Computed properties of Ca2PbBr6 (C2/m)

The starting structure is a calculated one from the Alexandria database (agm005586126).

Structure relaxed by r2SCAN+D3(BJ) in our DFT code. Also run on that structure: G0W0@PBE (VASP). Relaxed separately: rVV10 (our DFT code).

Computing times, on virtual CPUs of a shared AMD EPYC server
Method | k-points | One run
r2SCAN+D3(BJ) (our DFT code) | 6×3×6 | 67 s on 1 CPU
r2SCAN+D3(BJ) (VASP) | 6×3×6 | not given
rVV10 (our DFT code) | 6×3×6 | 41 s on 1 CPU
r2SCAN+rVV10 (VASP) | 6×3×6 | not given
TASK (VASP) | 6×3×6 | not given
RS-DDH+SOC (our DFT code) | 3×2×3 | 3.3 min on 2 CPUs
HSE06+D3(BJ) (our DFT code) | 4×2×4 | 45 s on 2 CPUs
G0W0@PBE (VASP) | 3×2×3 | not given
evGW0@PBEsol (VASP) | 3×2×3 | not given
G0W0+BSE (VASP) | 5×3×5 | not given
One run is the wall time to compute the 9-atom cell from scratch, at fixed geometry with those k-points, plus any analysis of its bands, orbitals and charges, which differs between methods. One run of RS-DDH+SOC (our DFT code) leaves out the run for its permittivity. Semilocal runs correct the energies, forces and stresses of HSE06+D3(BJ) (our DFT code) for a coarse k-mesh, and a single run's time leaves them out. The time of a method with +BSE in its name includes its semilocal bands and screening, but not the run whose gap it borrows.

The G0W0@PBE gap is rough, as its basis and k-mesh aren't fully converged. Spin-orbit coupling is left out of the properties listed below, though the crystal holds Pb. The formation energy's elemental references include the Br2 molecule.

data_Ca2PbBr6
_symmetry_space_group_name_H-M 'C2/m'
_symmetry_Int_Tables_number 12
_cell_length_a 17.606
_cell_length_b 4.289
_cell_length_c 8.039
_cell_angle_alpha 90
_cell_angle_beta 96.34
_cell_angle_gamma 90
loop_
_atom_site_label
_atom_site_fract_x
_atom_site_fract_y
_atom_site_fract_z
Ca1 0.3323 0 0.6618
Br1 0.1717 0 0.0951
Br2 0.1676 0 0.5827
Br3 0.5029 0 0.266
Pb1 0 0 0

Ca has 6 Br at 2.90 to 2.91 Å; Pb has 6 Br at 3.02 to 3.04 Å.

Property | Method and value
Band gap (eV) | r2SCAN+D3(BJ) gives 3.85, G0W0@PBE gives 4.97, rVV10 gives 3.19
Formation energy (eV/atom) | r2SCAN+D3(BJ) gives −2.081, rVV10 gives −1.954
Volume per atom (Å³) | r2SCAN+D3(BJ) gives 33.51, rVV10 gives 33.53
Bulk modulus (GPa) | rVV10 gives 18
Harmonic-mean electron mass (m_e) | rVV10 gives 0.769
Shear modulus (GPa) | rVV10 gives 8

In r2SCAN+D3(BJ) the gap is indirect; the valence edge is mainly Br p; the conduction edge is mainly Pb p. The self-consistent evGW0@PBEsol in the program VASP gives a band gap of 5.04 eV. Excitons were added by the Bethe-Salpeter equation (G0W0+BSE, in VASP), on PBEsol bands moved rigidly to the gap of G0W0@PBE. In tests, such excitons' binding energies lay up to 35% above those of published calculations. The ions are held still. In a polar crystal their screening weakens the real binding, at times severalfold if it is well under 1 eV. The equation's k-mesh and limited bands can put its refractive index 5% off, or 10% near the absorption edge. Too narrow a borrowed gap puts the excitons too low by as much, and an index too high. In G0W0+BSE, the lowest direct exciton's binding energy is 0.65 eV, the lowest bright exciton's energy is 4.37 eV and the mean refractive index at 589 nm is 2.06. The binding energy counts from the smallest direct gap, and that exciton is bright.

At 0 K, r2SCAN+D3(BJ) finds no imaginary vibration at the zone centre.